Relaxed structures: W2MoAl3N6

One point defect at a time was put into W2MoAl3N6: N vacancy (site 2 of 6); N vacancy (site 4 of 6); Al vacancy (site 2 of 3). The perfect cell has 48 atoms. Its lattice was held, and the atoms relaxed.

W2MoAl3N6 (P3m1), spin-polarized, relaxed in PBEsol:
{"group": "P3m1", "cell": {"a": 3.004, "c": 16.981}, "sites": [["Al", "1a", 0, 0, 0.2955], ["Al", "1a", 0, 0, 0.6323], ["Al", "1c", "2/3", "1/3", 0.7823], ["Mo", "1a", 0, 0, 0.9416], ["N", "1a", 0, 0, 0.1833], ["N", "1a", 0, 0, 0.5215], ["N", "1a", 0, 0, 0.8202], ["N", "1c", "2/3", "1/3", 0.0033], ["N", "1c", "2/3", "1/3", 0.3312], ["N", "1c", "2/3", "1/3", 0.6711], ["W", "1c", "2/3", "1/3", 0.1157], ["W", "1c", "2/3", "1/3", 0.4519]]}

A neutral N vacancy (site 2 of 6) in W2MoAl3N6 (P3m1), 48-atom cell, spin-polarized, relaxed in PBEsol:
{"group": "P3m1", "cell": {"a": 6.008, "c": 16.981}, "sites": [["Al", "1a", 0, 0, 0.2185], ["Al", "1c", "2/3", "1/3", 0.3664], ["Al", "1c", "2/3", "1/3", 0.6752], ["Al", "3d", 0.1658, 0.3317, 0.7077], ["Al", "3d", 0.1667, 0.3335, 0.368], ["Al", "3d", 0.5006, 0.0013, 0.2174], ["Mo", "1c", "2/3", "1/3", 0.0554], ["Mo", "3d", 0.1643, 0.3286, 0.0607], ["N", "1a", 0, 0, 0.3299], ["N", "1a", 0, 0, 0.6713], ["N", "1a", 0, 0, 0.9939], ["N", "1c", "2/3", "1/3", 0.1798], ["N", "1c", "2/3", "1/3", 0.4763], ["N", "3d", 0.001, 0.5005, 0.3291], ["N", "3d", 0.0115, 0.5058, 0.6702], ["N", "3d", 0.0155, 0.5078, 0.9962], ["N", "3d", 0.1663, 0.3325, 0.4798], ["N", "3d", 0.1664, 0.3327, 0.181], ["N", "3d", 0.171, 0.342, 0.8198], ["W", "1a", 0, 0, 0.5467], ["W", "1a", 0, 0, 0.8824], ["W", "3d", 0.5021, 0.0042, 0.5468], ["W", "3d", 0.5061, 0.0121, 0.8858]]}

A neutral N vacancy (site 2 of 6) in W2MoAl3N6 (P3m1), 48-atom cell, spin-polarized, relaxed in r2SCAN (doubtful):
{"group": "P3m1", "cell": {"a": 6.025, "c": 16.995}, "sites": [["Al", "1a", 0, 0, 0.2187], ["Al", "1c", "2/3", "1/3", 0.3655], ["Al", "1c", "2/3", "1/3", 0.6736], ["Al", "3d", 0.1665, 0.3331, 0.7082], ["Al", "3d", 0.1667, 0.3335, 0.3674], ["Al", "3d", 0.5006, 0.0012, 0.2178], ["Mo", "1c", "2/3", "1/3", 0.0561], ["Mo", "3d", 0.1642, 0.3284, 0.061], ["N", "1a", 0, 0, 0.3299], ["N", "1a", 0, 0, 0.6716], ["N", "1a", 0, 0, 0.9928], ["N", "1c", "2/3", "1/3", 0.1815], ["N", "1c", "2/3", "1/3", 0.4752], ["N", "3d", 0.001, 0.5005, 0.3292], ["N", "3d", 0.0104, 0.5052, 0.671], ["N", "3d", 0.0149, 0.5075, 0.9954], ["N", "3d", 0.1658, 0.3315, 0.4787], ["N", "3d", 0.1664, 0.3329, 0.1823], ["N", "3d", 0.1709, 0.3417, 0.8192], ["W", "1a", 0, 0, 0.5485], ["W", "1a", 0, 0, 0.8818], ["W", "3d", 0.5028, 0.0055, 0.5471], ["W", "3d", 0.5072, 0.0144, 0.8854]]}

A neutral N vacancy (site 4 of 6) in W2MoAl3N6 (P3m1), 48-atom cell, spin-polarized, relaxed in PBEsol:
{"group": "P3m1", "cell": {"a": 6.008, "c": 16.981}, "sites": [["Al", "1a", 0, 0, 0.2184], ["Al", "1c", "2/3", "1/3", 0.3713], ["Al", "1c", "2/3", "1/3", 0.7026], ["Al", "3d", 0.1664, 0.3328, 0.7038], ["Al", "3d", 0.1665, 0.333, 0.3693], ["Al", "3d", 0.5004, 0.0008, 0.2184], ["Mo", "1c", "2/3", "1/3", 0.0584], ["Mo", "3d", 0.1667, 0.3333, 0.0586], ["N", "1a", 0, 0, 0.3306], ["N", "1a", 0, 0, 0.6665], ["N", "1a", 0, 0, 0.9967], ["N", "1c", "2/3", "1/3", 0.1809], ["N", "1c", "2/3", "1/3", 0.8149], ["N", "3d", 0.0016, 0.5008, 0.6654], ["N", "3d", 0.1668, 0.3335, 0.1813], ["N", "3d", 0.167, 0.3339, 0.8155], ["N", "3d", 0.17, 0.34, 0.4804], ["N", "3d", 0.5001, 0.0001, 0.9968], ["N", "3d", 0.5008, 0.0016, 0.3313], ["W", "1a", 0, 0, 0.546], ["W", "1a", 0, 0, 0.8837], ["W", "3d", 0.5002, 0.0003, 0.8838], ["W", "3d", 0.5086, 0.0172, 0.546]]}

A neutral N vacancy (site 4 of 6) in W2MoAl3N6 (P3m1), 48-atom cell, spin-polarized, relaxed in r2SCAN (doubtful):
{"group": "P3m1", "cell": {"a": 6.025, "c": 16.995}, "sites": [["Al", "1a", 0, 0, 0.2189], ["Al", "1c", "2/3", "1/3", 0.3685], ["Al", "1c", "2/3", "1/3", 0.7022], ["Al", "3d", 0.1665, 0.333, 0.7041], ["Al", "3d", 0.1665, 0.3331, 0.3689], ["Al", "3d", 0.5002, 0.0004, 0.2184], ["Mo", "1c", "2/3", "1/3", 0.0585], ["Mo", "3d", 0.1669, 0.3338, 0.0589], ["N", "1a", 0, 0, 0.3311], ["N", "1a", 0, 0, 0.6679], ["N", "1a", 0, 0, 0.9962], ["N", "1c", "2/3", "1/3", 0.1826], ["N", "1c", "2/3", "1/3", 0.8138], ["N", "3d", 0.0003, 0.5002, 0.9961], ["N", "3d", 0.0016, 0.5008, 0.6659], ["N", "3d", 0.1666, 0.3332, 0.1829], ["N", "3d", 0.1671, 0.3343, 0.8149], ["N", "3d", 0.1701, 0.3401, 0.4797], ["N", "3d", 0.5004, 0.0009, 0.3314], ["W", "1a", 0, 0, 0.5454], ["W", "1a", 0, 0, 0.8835], ["W", "3d", 0.5005, 0.0011, 0.8834], ["W", "3d", 0.5089, 0.0178, 0.5465]]}

A neutral Al vacancy (site 2 of 3) in W2MoAl3N6 (P3m1), 48-atom cell, spin-polarized, relaxed in PBEsol:
{"group": "P3m1", "cell": {"a": 6.008, "c": 16.981}, "sites": [["Al", "1a", 0, 0, 0.2184], ["Al", "1c", "2/3", "1/3", 0.708], ["Al", "3d", 0.1665, 0.333, 0.7041], ["Al", "3d", 0.1669, 0.3338, 0.366], ["Al", "3d", 0.5007, 0.0013, 0.2176], ["Mo", "1c", "2/3", "1/3", 0.0569], ["Mo", "3d", 0.1651, 0.3302, 0.0575], ["N", "1a", 0, 0, 0.3287], ["N", "1a", 0, 0, 0.6696], ["N", "1a", 0, 0, 0.9952], ["N", "1c", "2/3", "1/3", 0.1759], ["N", "1c", "2/3", "1/3", 0.5154], ["N", "1c", "2/3", "1/3", 0.8173], ["N", "3d", 0.0017, 0.5008, 0.9967], ["N", "3d", 0.016, 0.508, 0.3246], ["N", "3d", 0.1658, 0.3315, 0.176], ["N", "3d", 0.1667, 0.3334, 0.8159], ["N", "3d", 0.17, 0.3401, 0.4773], ["N", "3d", 0.5015, 0.003, 0.6691], ["W", "1a", 0, 0, 0.5507], ["W", "1a", 0, 0, 0.8828], ["W", "3d", 0.0015, 0.5008, 0.8843], ["W", "3d", 0.0203, 0.5102, 0.5488]]}

A neutral Al vacancy (site 2 of 3) in W2MoAl3N6 (P3m1), 48-atom cell, spin-polarized, relaxed in r2SCAN:
{"group": "P3m1", "cell": {"a": 6.025, "c": 16.995}, "sites": [["Al", "1a", 0, 0, 0.2181], ["Al", "1c", "2/3", "1/3", 0.708], ["Al", "3d", 0.1662, 0.3323, 0.3665], ["Al", "3d", 0.1666, 0.3332, 0.7034], ["Al", "3d", 0.5002, 0.0005, 0.2167], ["Mo", "1c", "2/3", "1/3", 0.0576], ["Mo", "3d", 0.1639, 0.3278, 0.0576], ["N", "1a", 0, 0, 0.3289], ["N", "1a", 0, 0, 0.6711], ["N", "1a", 0, 0, 0.993], ["N", "1c", "2/3", "1/3", 0.1783], ["N", "1c", "2/3", "1/3", 0.5193], ["N", "1c", "2/3", "1/3", 0.8171], ["N", "3d", 0.0008, 0.5004, 0.9956], ["N", "3d", 0.0235, 0.5117, 0.324], ["N", "3d", 0.1657, 0.3313, 0.1772], ["N", "3d", 0.1669, 0.3338, 0.8153], ["N", "3d", 0.1713, 0.3426, 0.4766], ["N", "3d", 0.5016, 0.0033, 0.6703], ["W", "1a", 0, 0, 0.5512], ["W", "1a", 0, 0, 0.8812], ["W", "3d", 0.0018, 0.5009, 0.8837], ["W", "3d", 0.0214, 0.5107, 0.5493]]}
